Relaxed structures: MgZnO2

The amount of Cu in MgZnO2 was varied, by putting it in place of one Zn atom (site 3 of 3) in cells of 36 and 24 atoms. In each cell the atoms and the lattice relaxed.

MgZnO2 (Cm), relaxed in r2SCAN (VASP):
{"group": "Cm", "cell": {"a": 10.682, "b": 3.233, "c": 9.076, "beta": 115.14}, "sites": [["Mg", "2a", 0.0005, 0, 0.0001], ["Mg", "2a", 0.3343, 0, 0.1681], ["Mg", "2a", 0.4997, 0.5, 0.5024], ["O", "2a", 0.1644, 0, 0.4571], ["O", "2a", 0.1675, 0, 0.9612], ["O", "2a", 0.3341, 0.5, 0.7927], ["O", "2a", 0.336, 0.5, 0.2921], ["O", "2a", 0.4983, 0, 0.1221], ["O", "2a", 0.4999, 0, 0.6239], ["Zn", "2a", 0.1661, 0.5, 0.8337], ["Zn", "2a", 0.1672, 0.5, 0.331], ["Zn", "2a", 0.332, 0, 0.6654]]}

Cu substituting for Zn (site 3 of 3) in MgZnO2 (Cm), 11.1% Cu, spin-polarized, relaxed in r2SCAN (VASP):
36
Lattice="-5.3399 -4.8194 0.0094 -5.3399 4.8194 0.0094 3.8981 0 -8.2683" pbc="T T T"
Mg -1.432 -1.598 -8.257
Mg -1.432 1.598 -8.257
Mg -6.774 0 -8.222
O -3.373 -1.575 -7.961
O -3.373 1.575 -7.961
O 1.959 0 -7.942
Zn -3.865 -3.198 -6.886
Cu -3.83 0 -6.932
Zn -3.865 3.198 -6.886
O -0.471 -1.607 -6.547
O -5.832 0 -6.509
O -0.471 1.607 -6.547
Zn -6.294 -1.605 -5.473
Zn -0.97 0 -5.487
Zn -6.294 1.605 -5.473
O -2.913 -3.202 -5.16
O -2.913 3.202 -5.16
O -2.906 0 -5.129
Mg 1.955 0 -4.173
Mg -3.387 -1.602 -4.139
Mg -3.387 1.602 -4.139
O -5.317 -1.612 -3.756
O 0.029 0 -3.774
O -5.317 1.612 -3.756
Zn -0.499 -1.603 -2.724
Zn -5.837 0 -2.721
Zn -0.499 1.603 -2.724
O -2.451 -1.612 -2.404
O -7.793 0 -2.423
O -2.451 1.612 -2.404
Mg -2.928 -3.226 -1.399
Mg -2.909 0 -1.385
Mg -2.928 3.226 -1.399
O -4.849 -3.216 -0.991
O -4.835 0 -1.006
O -4.849 3.216 -0.991

Cu substituting for Zn (site 3 of 3) in MgZnO2 (Cm), 11.1% Cu, spin-polarized, relaxed in PBEsol (VASP):
36
Lattice="-5.3391 -4.8531 -0.014 -5.3391 4.8531 -0.014 3.8615 0 -8.2163" pbc="T T T"
Mg -1.49 -1.612 -8.222
Mg -6.816 0 -8.242
Mg -1.49 1.612 -8.222
O -3.434 -1.62 -7.914
O 1.92 0 -7.892
O -3.434 1.62 -7.914
Zn -3.895 -3.23 -6.87
Cu -3.9 0 -6.876
Zn -3.895 3.23 -6.87
O -0.502 -1.616 -6.513
O -5.833 0 -6.528
O -0.502 1.616 -6.513
Zn -6.304 -1.619 -5.488
Zn -0.985 0 -5.471
Zn -6.304 1.619 -5.488
O -2.916 -3.237 -5.157
O -2.916 3.237 -5.157
O -2.916 0 -5.129
Mg -3.391 -1.618 -4.15
Mg -8.729 0 -4.167
Mg -3.391 1.618 -4.15
O -5.331 -1.619 -3.773
O 0.01 0 -3.759
O -5.331 1.619 -3.773
Zn -0.509 -1.617 -2.724
Zn -5.842 0 -2.738
Zn -0.509 1.617 -2.724
O -2.458 -1.622 -2.411
O -7.794 0 -2.433
O -2.458 1.622 -2.411
Mg -2.927 -3.241 -1.394
Mg -2.918 0 -1.393
Mg -2.927 3.241 -1.394
O -4.861 -3.231 -1.018
O -4.854 0 -1.019
O -4.861 3.231 -1.018

Cu substituting for Zn (site 3 of 3) in MgZnO2 (Cm), 16.7% Cu, spin-polarized, relaxed in r2SCAN (VASP):
24
Lattice="-5.3769 1.6377 -0.1102 -0.0009 6.5477 -0.001 -1.6358 -1.6355 -8.0689" pbc="T T T"
Mg -1.68 1.633 -8.061
O -3.619 1.65 -7.752
O -3.62 4.903 -7.753
Zn -4.055 3.276 -6.752
Cu -4.081 -0.004 -6.724
O -6.004 6.549 -6.573
O -6.014 3.282 -6.505
Zn -6.399 1.631 -5.503
Zn -6.441 4.926 -5.504
O -2.962 -0.008 -5.098
O -3.015 3.281 -5.065
Mg -3.452 1.629 -4.117
Mg -3.471 4.92 -4.108
O -5.4 1.626 -3.803
O -5.421 4.92 -3.814
Zn -0.556 1.636 -2.697
Zn -0.566 4.907 -2.679
O -2.513 1.633 -2.386
O -2.523 4.917 -2.381
Mg -2.977 3.271 -1.383
Mg -2.986 6.553 -1.377
O -4.927 3.282 -1.098
O -4.934 6.543 -1.087
Mg -0.057 6.555 -0.031

Cu substituting for Zn (site 3 of 3) in MgZnO2 (Cm), 16.7% Cu, spin-polarized, relaxed in PBEsol (VASP):
24
Lattice="-5.3674 1.6274 -0.0745 0.0024 6.5178 0.0001 -1.5794 -1.6302 -8.1329" pbc="T T T"
Mg -1.61 1.623 -8.116
O -3.557 1.639 -7.81
O -3.558 4.881 -7.812
Cu -4.017 -0.003 -6.796
Zn -3.998 3.26 -6.797
O -5.948 3.258 -6.507
O -5.951 6.512 -6.549
Zn -6.368 1.616 -5.494
Zn -6.393 4.893 -5.497
O -2.938 -0.007 -5.128
O -2.977 3.262 -5.109
Mg -3.427 1.62 -4.14
Mg -3.442 4.894 -4.134
O -5.375 1.62 -3.79
O -5.393 4.893 -3.797
Zn -0.534 1.629 -2.707
Zn -0.545 4.888 -2.694
O -2.488 1.626 -2.402
O -2.499 4.891 -2.398
Mg -2.959 3.254 -1.39
Mg -2.967 6.522 -1.387
O -4.907 3.262 -1.069
O -4.913 6.512 -1.059
Mg -0.038 6.525 -0.011
